Relaxed structures: Sc2Rh4ZnIn

In Sc2Rh4ZnIn, a fraction x of the In atoms was replaced by Ge. Every composition used one cell of 16 atoms with 2 of these sites, and the atoms and the lattice relaxed.

Sc2Rh4ZnIn (C2/m), relaxed in r2SCAN:
{"group": "C2/m", "cell": {"a": 7.7, "b": 4.451, "c": 7.716, "beta": 109.48}, "sites": [["In", "2d", 0, 0.5, 0.5], ["Rh", "4i", 0.1226, 0, 0.3679], ["Rh", "4i", 0.1268, 0.5, 0.8805], ["Sc", "4i", 0.2473, 0.5, 0.2419], ["Zn", "2a", 0, 0, 0]]}

Sc2Rh4ZnIn (C2/m), relaxed in PBEsol:
{"group": "C2/m", "cell": {"a": 7.654, "b": 4.424, "c": 7.669, "beta": 109.48}, "sites": [["In", "2d", 0, 0.5, 0.5], ["Rh", "4i", 0.1224, 0, 0.3675], ["Rh", "4i", 0.1268, 0.5, 0.8808], ["Sc", "4i", 0.2474, 0.5, 0.2423], ["Zn", "2a", 0, 0, 0]]}

Sc2Rh4ZnIn (C2/m), relaxed in HSE06:
{"group": "C2/m", "cell": {"a": 7.7, "b": 4.449, "c": 7.716, "beta": 109.5}, "sites": [["In", "2d", 0, 0.5, 0.5], ["Rh", "4i", 0.1231, 0, 0.3694], ["Rh", "4i", 0.1263, 0.5, 0.8794], ["Sc", "4i", 0.2473, 0.5, 0.2419], ["Zn", "2a", 0, 0, 0]]}

Sc4Rh8Zn2InGe (C2/m), relaxed in PBEsol:
{"group": "C2/m", "cell": {"a": 14.533, "b": 4.38, "c": 7.598, "beta": 99.87}, "sites": [["Ge", "2c", 0, 0, 0.5], ["In", "2b", 0, 0.5, 0], ["Rh", "4i", 0.0612, 0.5, 0.6782], ["Rh", "4i", 0.0635, 0, 0.1989], ["Rh", "4i", 0.185, 0, 0.5628], ["Rh", "4i", 0.1903, 0.5, 0.0635], ["Sc", "4i", 0.1272, 0, 0.8758], ["Sc", "4i", 0.1295, 0.5, 0.3769], ["Zn", "4i", 0.2494, 0.5, 0.7493]]}

Sc4Rh8Zn2InGe (C2/m), relaxed in HSE06:
{"group": "C2/m", "cell": {"a": 14.613, "b": 4.403, "c": 7.64, "beta": 99.91}, "sites": [["Ge", "2c", 0, 0, 0.5], ["In", "2b", 0, 0.5, 0], ["Rh", "4i", 0.0607, 0.5, 0.6781], ["Rh", "4i", 0.0624, 0, 0.1985], ["Rh", "4i", 0.1845, 0, 0.5625], ["Rh", "4i", 0.1895, 0.5, 0.0634], ["Sc", "4i", 0.1275, 0, 0.8755], ["Sc", "4i", 0.1292, 0.5, 0.3772], ["Zn", "4i", 0.2497, 0.5, 0.7496]]}

Sc2Rh4ZnGe (C2/m), relaxed in r2SCAN:
{"group": "C2/m", "cell": {"a": 7.562, "b": 4.368, "c": 7.566, "beta": 109.44}, "sites": [["Ge", "2d", 0, 0.5, 0.5], ["Rh", "4i", 0.1233, 0.5, 0.8697], ["Rh", "4i", 0.1269, 0, 0.3807], ["Sc", "4i", 0.2481, 0.5, 0.2443], ["Zn", "2a", 0, 0, 0]]}

Sc2Rh4ZnGe (C2/m), relaxed in PBEsol:
{"group": "C2/m", "cell": {"a": 7.52, "b": 4.343, "c": 7.521, "beta": 109.45}, "sites": [["Ge", "2d", 0, 0.5, 0.5], ["Rh", "4i", 0.1233, 0.5, 0.8697], ["Rh", "4i", 0.1269, 0, 0.3806], ["Sc", "4i", 0.248, 0.5, 0.244], ["Zn", "2a", 0, 0, 0]]}

Sc2Rh4ZnGe (C2/m), relaxed in HSE06:
{"group": "C2/m", "cell": {"a": 7.554, "b": 4.364, "c": 7.559, "beta": 109.44}, "sites": [["Ge", "2d", 0, 0.5, 0.5], ["Rh", "4i", 0.1229, 0.5, 0.8686], ["Rh", "4i", 0.1273, 0, 0.3819], ["Sc", "4i", 0.2481, 0.5, 0.2443], ["Zn", "2a", 0, 0, 0]]}
